Hexagonal Mg4Pt2SnGe from first principles

Mg4Pt2SnGe was modelled from Mg4Rh2SnGe (P-6m2) by replacing Rh by Pt.

Structure relaxed by r2SCAN in our DFT code. Relaxed separately: PBEsol (our DFT code) and the machine-learned potential PET-MAD-S 1.6.

Computing times, on virtual CPUs of a shared AMD EPYC server
Method | k-points | One run
r2SCAN (our DFT code) | 10×10×4 | 73 s on 1 CPU
r2SCAN (VASP) | 10×10×4 | not given
PBEsol (our DFT code) | 10×10×4 | 37 s on 1 CPU
LAK (VASP) | 10×10×4 | not given
OFR2 (VASP) | 10×10×4 | not given
HSE06 (our DFT code) | 8×8×3 | 65 s on 4 CPUs
HSE12 (our DFT code) | 8×8×3 | 67 s on 4 CPUs
PET-MAD-S 1.6 | n/a | under 1 s on 1 CPU
One run is the wall time to compute the 8-atom cell from scratch, at fixed geometry with those k-points, plus any analysis of its bands, orbitals and charges, which differs between methods.

The density of states is a broadened average over interpolated bands, and can be 20% or more from the value at the Fermi level itself.

Property | Method and value
Formation energy (eV/atom) | r2SCAN gives −0.580, PBEsol gives −0.561, PET-MAD-S 1.6 gives −0.598
Volume per atom (Å³) | r2SCAN gives 18.62, PBEsol gives 18.50, PET-MAD-S 1.6 gives 18.72
Bulk modulus (GPa) | PBEsol gives 95, PET-MAD-S 1.6 gives 89
Density of states at E_F (states/eV per atom) | r2SCAN gives 0.19, PBEsol gives 0.21
Shear modulus (GPa) | PBEsol gives 45, PET-MAD-S 1.6 gives 42
Debye temperature from elasticity (K) | PBEsol gives 306, PET-MAD-S 1.6 gives 296
Highest phonon at Γ (cm⁻¹) | PBEsol gives 318, PET-MAD-S 1.6 gives 321

It has no band gap in r2SCAN. It has none in HSE06 or HSE12 either.

At 0 K, PBEsol finds an imaginary vibration in a supercell of 256 atoms, which may only come from too few k-points.

The crystal is hexagonal (P-6m2). Its primitive cell in POSCAR format:
Mg4Pt2SnGe
1.0
4.5095 0 0
-2.2547 3.9053 0
0 0 8.4599
Mg Ge Pt Sn
4 1 2 1
Direct
0 0 0.3323
0 0 0.6677
0.3333 0.6667 0.1734
0.3333 0.6667 0.8266
0.6667 0.3333 0.5
0 0 0
0.3333 0.6667 0.5
0.6667 0.3333 0